Hg2PbSiP4 (I-4)

Hg2PbSiP4 was built from Cd2GeSiP4 (I-4) by replacing Cd by Hg, then replacing Ge by Pb.

Method
VASP relaxed the cell in r2SCAN, with PBE PAW potentials (Si, P, Hg, Pb_d), a 500 eV cutoff, Gaussian smearing of 0.02 eV. A copy was also relaxed with the hybrid HSE06 (VASP) and PBEsol (VASP).

Computing times, on virtual CPUs of a shared AMD EPYC server
Method | k-points | One run
r2SCAN (VASP) | 6×6×6 | not given
r2SCAN (GPAW) | 6×6×6 | 5.6 min on 6 CPUs
PBEsol (VASP) | 6×6×6 | not given
MS2 (VASP) | 6×6×6 | not given
PBE0 (VASP) | 3×3×3 | not given
HSE06 (VASP) | 3×3×3 | not given
One run is the wall time to compute the 8-atom cell from scratch, at fixed geometry with those k-points, plus any analysis of its bands, orbitals and charges, which differs between methods. Semilocal runs correct the energies, forces and stresses of HSE06 (VASP) for a coarse k-mesh, and a single run's time leaves them out.

Spin-orbit coupling is left out of the properties listed below, though the crystal holds Hg and Pb. The formation energy's elemental references include orthorhombic P. The HSE06 k-mesh is coarse, which can put its gap about 0.05 eV off.

Structure
The crystal is tetragonal (I-4). Its primitive cell in fractional coordinates:
a, b, c = 7.001, 7.001, 7.001 Å; α, β, γ = 130.91°, 130.91°, 71.96°
Si 0.75 0.25 0.5
P 0.4056 0.9162 0.0474
P 0.0838 0.1312 0.4894
P 0.8688 0.3582 0.9526
P 0.6418 0.5944 0.5106
Pb 0.5 0.5 0
Hg 0 0 0
Hg 0.25 0.75 0.5

Stability
At 0 K, PBEsol finds no imaginary vibration at the zone centre. In r2SCAN it is unstable against its elements.

Properties
Property | r2SCAN | HSE06 | PBEsol
Band gap (eV) | 0.17 | 0.63 | 0.00
Formation energy (eV/atom) | 0.036 | 0.040 | 0.064
Volume per atom (Å³) | 23.96 | 23.83 | 23.63
Bulk modulus (GPa) | 68 | n/a | 68
Harmonic-mean electron mass (m_e) | n/a | 0.047 | n/a
Harmonic-mean hole mass (m_e) | n/a | 0.12 | n/a

The r2SCAN gap is so narrow that the bands may be crossed or inverted. PBE0 typically makes a semiconductor's gap 0.5 eV too wide. The hybrid PBE0 in the program VASP disagrees on the band gap, giving 1.15 eV.